Relaxed structures: Eu3Ni4In4

The amount of Zn in Eu3Ni4In4 was varied, by putting it in place of one Ni atom in cells of 22 and 11 atoms. In each cell the atoms and the lattice relaxed.

Zn substituting for Ni in Eu3Ni4In4 (I-43m), 25% Zn, spin-polarized, relaxed in PBEsol (VASP):
{"group": "R3m", "cell": {"a": 10.934, "c": 6.889}, "sites": [["Eu", "9b", 0.0004, 0.5002, 0.985], ["In", "3a", 0, 0, 0.6201], ["In", "9b", 0.1898, 0.3796, 0.78], ["Ni", "9b", 0.0753, 0.1506, 0.9475], ["Zn", "3a", 0, 0, 0.2424]]}
